BaMgS2 (Pmmn)

The starting structure is a calculated one from the Open Quantum Materials Database.

The geometry is from HSE06 (our DFT code, 420 eV cutoff) under symmetry constraints. Single-point runs followed with r2SCAN+D4+SOC (our DFT code). Values from r2SCAN (our DFT code) and the machine-learned potential PET-OMat-S follow a separate relaxation.

Computing times, on virtual CPUs of a shared AMD EPYC server
Method | k-points | One run
HSE06 (our DFT code) | 6×5×3 | 55 s on 2 CPUs
HSE06 (VASP) | 4×3×2 | not given
r2SCAN (our DFT code) | 6×5×3 | 37 s on 1 CPU
mBEEF (VASP) | 6×5×3 | not given
r2SCAN+D4+SOC (our DFT code) | 6×5×3 | 86 s on 1 CPU
HISS (our DFT code) | 3×3×2 | 39 s on 1 CPU
PET-OMat-S | n/a | under 1 s on 1 CPU
One run is the wall time to compute the 8-atom cell from scratch, at fixed geometry with those k-points, plus any analysis of its bands, orbitals and charges, which differs between methods. Semilocal runs correct the energies, forces and stresses of HSE06 (VASP) for a coarse k-mesh, and a single run's time leaves them out.

The formation energy's elemental references include the S8 molecule.

The crystal is orthorhombic, Pmmn (No. 59, origin choice 1), with a = 4.237 Å, b = 5.045 Å, c = 9.496 Å. Its sites are Mg 2a (0, 0, 0.587); S 2a (0, 0, 0.847), 2b (1/2, 0, 0.439); Ba 2a (0, 0, 0.174). Ba has 7 S at 3.10 to 3.30 Å; Mg has 5 S at 2.47 to 2.54 Å.

Property | Method and value
Band gap (eV) | HSE06 gives 3.23, r2SCAN gives 2.70, r2SCAN+D4+SOC gives 2.68
Formation energy (eV/atom) | HSE06 gives −1.937, r2SCAN gives −2.055, PET-OMat-S gives −1.745
Volume per atom (Å³) | HSE06 gives 25.37, r2SCAN gives 25.51, PET-OMat-S gives 25.95
Bulk modulus (GPa) | PET-OMat-S gives 49
Harmonic-mean electron mass (m_e) | r2SCAN gives 0.488, r2SCAN+D4+SOC gives 0.487
Harmonic-mean hole mass (m_e) | r2SCAN gives 0.63, r2SCAN+D4+SOC gives 0.63
Shear modulus (GPa) | PET-OMat-S gives 26
Debye temperature from elasticity (K) | PET-OMat-S gives 301
Highest TO phonon at Γ (cm⁻¹) | PET-OMat-S gives 336

In HSE06 the gap is direct; the valence edge is mainly S p; the conduction edge is mainly Ba d.

At 0 K, PBEsol in our DFT code finds no imaginary vibration at the zone centre.